SrTaZn4Sb4 (P2/m)

SrTaZn4Sb4 was modelled from SrZrZn4Sb4 (P2/m; itself made from EuCd2Sb2 by substitution) by replacing Zr by Ta.

How was it computed?
We optimised the atoms and lattice with plane-wave PBEsol in VASP, keeping the symmetry. For comparison we relaxed it with the machine-learned potential MACE-MPA-0.

Computing times, on virtual CPUs of a shared server
Method | k-points | One run
PBEsol (VASP) | 4×7×4 | 4 min on 1 CPU
r2SCAN (VASP) | 4×7×4 | 4.8 min on 4 CPUs
MACE-MPA-0 | n/a | under 1 s on 1 CPU
One run is the wall time to compute the 10-atom cell from scratch, at fixed geometry with those k-points, plus any analysis of its bands, orbitals and charges, which differs between methods.

An atom moved by 1.3 Å as the cell relaxed, so its bonds may not be those that it was built with. The cell's proportions changed by 22% as it relaxed. The density of states is a broadened average over interpolated bands, and can be 20% or more from the value at the Fermi level itself.

Where are the atoms?
{"space_group": "P2/m (No. 10)", "abc_angstrom": [6.621, 4.879, 6.912], "angles": [90, 91.02, 90], "sites": [["Zn", "2m", 0.5233, 0, 0.1822], ["Zn", "2n", 0.2868, 0.5, 0.216], ["Sr", "1a", 0, 0, 0], ["Ta", "1f", 0, 0.5, 0.5], ["Sb", "2m", 0.228, 0, 0.4413], ["Sb", "2n", 0.7118, 0.5, 0.1861]]}

What is known of its stability?
At 0 K, MACE-MPA-0 finds a vibration that is very soft or unstable.

What does the calculation predict?
Property | PBEsol | MACE-MPA-0
Formation energy (eV/atom) | −0.091 | −0.099
Volume per atom (Å³) | 22.33 | 23.03
Bulk modulus (GPa) | n/a | 62
Density of states at E_F (states/eV per atom) | 0.41 | n/a

It has no band gap in PBEsol, and the states at the Fermi level are mainly Ta d and Sb p.